Gd5Pd3Ni6As7 (P-6)

The starting structure is that of Ca5Ni9As7 (P-6), with Ca replaced by Gd, and the Ni on one of its sites replaced by Pd.

Method
VASP relaxed the atoms and the lattice in PBE+U, with PBE PAW potentials (Ni_pv, As, Pd, Gd), a 520 eV cutoff, Gaussian smearing of 0.1 eV, U = 6 eV on Gd f and 3×3×6 k-points along the computed cell's own vectors. The spins are collinear and spin–orbit coupling is left out, so no moment has an orbital part. An atom's moment is the part within a sphere round it, so the atoms' moments needn't add up to the cell's. In a test, a search of spin orders like the one below ended with antiparallel spins for three in four known antiferromagnets, and with parallel ones for seven in eight ferromagnets.

Computing times, on virtual CPUs of a shared server
Method | k-points | Work | Runs | Total CPU time
PBE+U (VASP) | 3×3×6 | 1 cell of 21 atoms, relaxed | 4 | 23 h
A total includes any relaxation, mostly from another method's geometry, and further runs for band edges, spin states, other properties or references, whose cells and meshes can differ.

The PBE+U formation energy is against the pure elements, each relaxed by the same method, and has no fitted corrections. In a test on known compounds, such values lay typically 0.05 eV per atom from measured enthalpies, and over 0.18 in one case of ten. It doesn't show whether the crystal is stable against other compounds.

Structure
The crystal is hexagonal (P-6). Its 21-atom cell in fractional coordinates:
a, b, c = 10.062, 10.062, 4.193 Å; α, β, γ = 90°, 90°, 120°
Ni 0.5713 0.9127 0
Ni 0.3414 0.4287 0
Ni 0.0873 0.6586 0
Ni 0.8611 0.1453 0
Ni 0.2842 0.1389 0
Ni 0.8547 0.7158 0
As 0.7693 0.1737 0.5
As 0.4045 0.2307 0.5
As 0.8262 0.5955 0.5
As 0 0 0
As 0.5622 0.6724 0
As 0.1103 0.4378 0
As 0.3276 0.8897 0
Pd 0.97 0.4568 0.5
Pd 0.4868 0.03 0.5
Pd 0.5432 0.5132 0.5
Gd 0.759 0.879 0.5
Gd 0.1199 0.241 0.5
Gd 0.121 0.8801 0.5
Gd 0.6667 0.3333 0
Gd 0.3333 0.6667 0.5

Spin moments in μB, in the same order of atoms:
PBE+U: −0.05 −0.05 −0.05 −0.05 −0.05 −0.05 −0.02 −0.02 −0.02 −0.04 −0.02 −0.02 −0.02 −0.03 −0.03 −0.03 6.90 6.90 6.90 6.90 6.90

Results
Net spin moment of the 21-atom cell: PBE+U gives 35.30 μB
Formation energy: PBE+U gives −0.811 eV/atom
Volume: PBE+U gives 17.51 Å³ per atom

In PBE+U the state given has parallel spins, and no gap or one of under 0.1 eV. Its spins started with sizes of 1.5 μB on Ni and 7 μB on Gd. The crystal was first relaxed from a start with the spin of Gd opposed to those of the 3d metals, and two other patterns of signs were then tried at that geometry. The first state is the one given. The nearest other had antiparallel spins that don't cancel, with a net moment of 7.02 μB for this cell, and lay within 1 meV per atom of Gd of it, above or below. So small a difference leaves the true order open. The relaxation kept the symmetry of the atoms and their starting spins. Any distortions of under 0.02 Å were then averaged out.